Relaxed structures: Hf3IrAu2Al3

Films of Hf3IrAu2Al3 with (10-10) faces were cut to different thicknesses. Each has the bulk's composition, and bare surfaces. Indices refer to the conventional cell of the ordered crystal (P-62m). The in-plane lattice was held at the bulk's, and all atoms relaxed.

The (10-10) surface of Hf3IrAu2Al3 (P-62m), 5.8 Å film, relaxed in r2SCAN:
9
Lattice="6.7075 0 0 0 4.0999 0 0 0 17.7341" pbc="T T F"
Hf 1.978 0 6.664
Au 0.038 2.05 7.056
Al 4.171 2.05 7.368
Ir 3.29 0 8.867
Hf 5.988 0 8.867
Al 1.824 2.05 8.867
Al 4.171 2.05 10.366
Au 0.038 2.05 10.678
Hf 1.978 0 11.07

The (10-10) surface of Hf3IrAu2Al3 (P-62m), 5.8 Å film, relaxed in PBEsol:
9
Lattice="6.6819 0 0 0 4.0781 0 0 0 17.7341" pbc="T T F"
Hf 1.957 0 6.677
Au 0.038 2.039 7.05
Al 4.159 2.039 7.363
Ir 3.285 0 8.867
Hf 5.988 0 8.867
Al 1.806 2.039 8.867
Al 4.159 2.039 10.371
Au 0.038 2.039 10.684
Hf 1.957 0 11.057

The (10-10) surface of Hf3IrAu2Al3 (P-62m), 11.6 Å film, relaxed in r2SCAN:
18
Lattice="6.7075 0 0 0 4.0999 0 0 0 23.5165" pbc="T T F"
Hf 2.092 0 6.693
Au 0.068 2.05 7.022
Al 4.177 2.05 7.372
Hf 6.025 0 8.836
Ir 3.311 0 8.911
Al 1.774 2.05 8.939
Al 4.138 2.05 10.282
Au 6.67 2.05 10.739
Hf 1.929 0 11.287
Hf 5.283 0 12.23
Au 3.316 2.05 12.777
Al 0.784 2.05 13.235
Ir 6.665 0 14.606
Al 5.127 2.05 14.577
Hf 2.672 0 14.68
Al 0.823 2.05 16.145
Au 3.422 2.05 16.494
Hf 5.445 0 16.824

The (10-10) surface of Hf3IrAu2Al3 (P-62m), 11.6 Å film, relaxed in PBEsol:
18
Lattice="6.6819 0 0 0 4.0781 0 0 0 23.5165" pbc="T T F"
Hf 2.067 0 6.709
Au 0.064 2.039 7.026
Al 4.163 2.039 7.377
Hf 6.014 0 8.84
Ir 3.303 0 8.912
Al 1.756 2.039 8.95
Al 4.125 2.039 10.286
Au 6.645 2.039 10.752
Hf 1.932 0 11.286
Hf 5.273 0 12.23
Au 3.304 2.039 12.764
Al 0.784 2.039 13.23
Ir 6.644 0 14.605
Al 5.097 2.039 14.566
Hf 2.673 0 14.677
Al 0.822 2.039 16.14
Au 3.405 2.039 16.491
Hf 5.408 0 16.808

The (10-10) surface of Hf3IrAu2Al3 (P-62m), 17.3 Å film, relaxed in r2SCAN:
27
Lattice="6.7075 0 0 0 4.0999 0 0 0 29.2988" pbc="T T F"
Hf 2.103 0 6.69
Au 0.079 2.05 7.016
Al 4.192 2.05 7.369
Hf 6.048 0 8.837
Ir 3.322 0 8.902
Al 1.785 2.05 8.936
Al 4.164 2.05 10.265
Au 6.687 2.05 10.751
Hf 1.938 0 11.275
Hf 5.306 0 12.263
Au 3.323 2.05 12.742
Al 0.765 2.05 13.245
Hf 2.715 0 14.649
Ir 6.688 0 14.649
Al 5.078 2.05 14.649
Al 0.765 2.05 16.053
Au 3.323 2.05 16.557
Hf 5.306 0 17.036
Hf 1.938 0 18.024
Au 6.687 2.05 18.547
Al 4.164 2.05 19.034
Ir 3.322 0 20.397
Al 1.785 2.05 20.363
Hf 6.048 0 20.461
Al 4.192 2.05 21.93
Au 0.079 2.05 22.283
Hf 2.103 0 22.609

The (10-10) surface of Hf3IrAu2Al3 (P-62m), 17.3 Å film, relaxed in PBEsol:
27
Lattice="6.6819 0 0 0 4.0781 0 0 0 29.2988" pbc="T T F"
Hf 2.075 0 6.714
Au 0.074 2.039 7.028
Al 4.176 2.039 7.384
Hf 6.033 0 8.85
Ir 3.311 0 8.913
Al 1.765 2.039 8.956
Al 4.15 2.039 10.282
Au 6.661 2.039 10.772
Hf 1.937 0 11.282
Hf 5.293 0 12.273
Au 3.313 2.039 12.745
Al 0.769 2.039 13.246
Hf 2.709 0 14.649
Ir 6.667 0 14.649
Al 5.054 2.039 14.649
Al 0.769 2.039 16.053
Au 3.313 2.039 16.554
Hf 5.293 0 17.026
Hf 1.937 0 18.016
Au 6.661 2.039 18.527
Al 4.15 2.039 19.017
Al 1.765 2.039 20.343
Ir 3.311 0 20.386
Hf 6.033 0 20.449
Al 4.176 2.039 21.915
Au 0.074 2.039 22.27
Hf 2.075 0 22.584
